Computed properties of YAu5As (P4/mmm)

YAu5As was built from YPt5As (P4/mmm) by replacing Pt by Au.

Method
The geometry is from r2SCAN (our DFT code, 500 eV cutoff) under symmetry constraints. Values from PBEsol (our DFT code) and the machine-learned potential MACE-MPA-0 follow a separate relaxation.

Computing times, on virtual CPUs of a shared AMD EPYC server
Method | k-points | One run
r2SCAN (our DFT code) | 9×9×5 | 51 s on 1 CPU
r2SCAN (VASP) | 9×9×5 | not given
PBEsol (our DFT code) | 9×9×5 | 27 s on 1 CPU
revTPSS (VASP) | 9×9×5 | not given
HSE06 (our DFT code) | 7×7×4 | 42 s on 4 CPUs
HISS (our DFT code) | 7×7×4 | 40 s on 4 CPUs
MACE-MPA-0 | n/a | under 1 s on 1 CPU
One run is the wall time to compute the 7-atom cell from scratch, at fixed geometry with those k-points, plus any analysis of its bands, orbitals and charges, which differs between methods.

The density of states is a broadened average over interpolated bands, and can be 20% or more from the value at the Fermi level itself.

Structure
The crystal is tetragonal (P4/mmm). Its primitive cell in extended XYZ format, in Å:
7
Lattice="4.329 0 0 0 4.329 0 0 0 7.5382" pbc="T T T"
As 2.164 2.164 3.769
Y 0 0 0
Au 2.164 2.164 0
Au 0 2.164 2.079
Au 0 2.164 5.459
Au 2.164 0 2.079
Au 2.164 0 5.459

Stability
At 0 K, PBEsol finds no imaginary vibration at the zone centre.

Properties
Property | r2SCAN | PBEsol | MACE-MPA-0
Formation energy (eV/atom) | −0.296 | −0.283 | −0.305
Volume per atom (Å³) | 20.18 | 19.56 | 20.63
Bulk modulus (GPa) | n/a | 115 | 80
Density of states at E_F (states/eV per atom) | 0.40 | 0.43 | n/a
Shear modulus (GPa) | n/a | 14 | 7
Debye temperature from elasticity (K) | n/a | 126 | 90
Highest phonon at Γ (cm⁻¹) | n/a | 178 | 146

It has no band gap in r2SCAN. It has none in HSE06 or HISS either.